Relaxed structures: WMoSe4

Sheets with different numbers of (100) layers were taken from layered WMoSe4, stacked as in the bulk. Indices refer to the conventional cell of the ordered crystal (Pmma). On the hexagonal axes of the simpler crystal in which Mo and W aren't told apart, (100) is of the type {0001}. Each sheet stands free in vacuum, and its atoms and in-plane lattice relaxed.

WMoSe4 (Pmma), relaxed in rVV10 (VASP):
{"group": "Pmma", "cell": {"a": 13.17, "b": 3.362, "c": 5.823}, "sites": [["Mo", "2f", 0.25, 0.5, 0.1679], ["Se", "4i", 0.1212, 0, 0.3334], ["Se", "4j", 0.1214, 0.5, 0.8335], ["W", "2e", 0.25, 0, 0.6655]]}

A sheet of WMoSe4 (Pmma), 1 layer, relaxed in rVV10 (VASP):
6
Lattice="3.3577 0 0 0 5.8167 0 0 0 16.3853" pbc="T T F"
Se 1.679 0.968 6.498
Se 0 3.877 6.496
W 0 1.945 8.193
Mo 1.679 4.84 8.193
Se 1.679 0.968 9.887
Se 0 3.877 9.889

A sheet of WMoSe4 (Pmma), 2 layers, relaxed in rVV10 (VASP):
12
Lattice="3.3591 0 0 0 5.8191 0 0 0 22.9611" pbc="T T F"
Se 1.68 0.97 6.482
Se 0 3.88 6.48
W 0 1.947 8.176
Mo 1.68 4.843 8.176
Se 1.68 0.97 9.871
Se 0 3.88 9.874
Se 0 1.939 13.087
Se 1.68 4.849 13.09
Mo 1.68 0.976 14.785
W 0 3.872 14.785
Se 0 1.939 16.481
Se 1.68 4.849 16.479
